Crystal record: RuMn3Te8 (R-3)

The starting structure is that of MnTe2 (Pa-3), with 1/4 of the Mn replaced by Ru in one ordered arrangement.

Quantum ESPRESSO relaxed the cell in PBEsol, with GBRV 1.5 ultrasoft PBEsol pseudopotentials, cutoffs of 40 Ry for the orbitals and 320 Ry for the density, and Gaussian smearing of 0.1 eV. That geometry also served for r2SCAN (VASP) and optB88-vdW (VASP). A copy was also relaxed with the machine-learned potential PET-OMat-S.

Computing times, on virtual CPUs of a shared server
Method | k-points | One run
PBEsol (Quantum ESPRESSO) | 5×5×5 | 4.4 min on 8 CPUs
optB88-vdW (VASP) | 5×5×5 | not given
r2SCAN (VASP) | 5×5×5 | not given
PET-OMat-S | n/a | under 1 s on 1 CPU
One run is the wall time to compute the 12-atom cell from scratch, at fixed geometry with those k-points, plus any analysis of its bands, orbitals and charges, which differs between methods.

The density of states is a broadened average over interpolated bands, and can be 20% or more from the value at the Fermi level itself. The formation energy's elemental references include antiferromagnetic fcc Mn. The spins were started parallel, and another order may lie lower.

data_RuMn3Te8
_symmetry_space_group_name_H-M 'R-3'
_symmetry_Int_Tables_number 148
_cell_length_a 8.96
_cell_length_b 8.96
_cell_length_c 10.985
_cell_angle_alpha 90
_cell_angle_beta 90
_cell_angle_gamma 120
loop_
_atom_site_label
_atom_site_fract_x
_atom_site_fract_y
_atom_site_fract_z
Mn1 0 0.5 0.5
Ru1 0 0 0.5
Te1 0.3231 0.409 0.0424
Te2 0 0 0.1339

At 0 K, PET-OMat-S finds no imaginary vibration at the zone centre.

Property | Method and value
Formation energy (eV/atom) | PBEsol gives −0.140, PET-OMat-S gives −0.215
Spin moment per atom (μB) | PBEsol gives 0.28, r2SCAN gives 0.73, optB88-vdW gives 0.27
Volume per atom (Å³) | PBEsol gives 21.22, PET-OMat-S gives 21.68
Bulk modulus (GPa) | PET-OMat-S gives 96
Density of states within 0.4 eV of E_F (states/eV per atom) | PBEsol gives 0.70, r2SCAN gives 0.58, optB88-vdW gives 0.61

It has no band gap in PBEsol, and the states at the Fermi level are mainly Mn d. In GPAW, PBEsol gives a formation energy of −0.187 eV/atom.